Relaxed structures: MgZnO2

Hydrostatic pressure was applied to MgZnO2. The atoms and the lattice relaxed at each pressure.

MgZnO2 (R3m), at 3 GPa, relaxed in PBE (VASP):
{"group": "R3m", "cell": {"a": 3.246, "c": 15.779}, "sites": [["Mg", "3a", 0, 0, 0.4986], ["O", "3a", 0, 0, 0.1268], ["O", "3a", 0, 0, 0.6238], ["Zn", "3a", 0, 0, 0.0009]]}

MgZnO2 (R3m), at 6 GPa, relaxed in PBE (VASP):
{"group": "R3m", "cell": {"a": 3.223, "c": 15.662}, "sites": [["Mg", "3a", 0, 0, 0.4985], ["O", "3a", 0, 0, 0.1269], ["O", "3a", 0, 0, 0.6237], ["Zn", "3a", 0, 0, 0.0008]]}

MgZnO2 (R3m), at 12 GPa, relaxed in PBE (VASP):
{"group": "R3m", "cell": {"a": 3.184, "c": 15.455}, "sites": [["Mg", "3a", 0, 0, 0.4985], ["O", "3a", 0, 0, 0.1271], ["O", "3a", 0, 0, 0.6237], ["Zn", "3a", 0, 0, 0.0008]]}
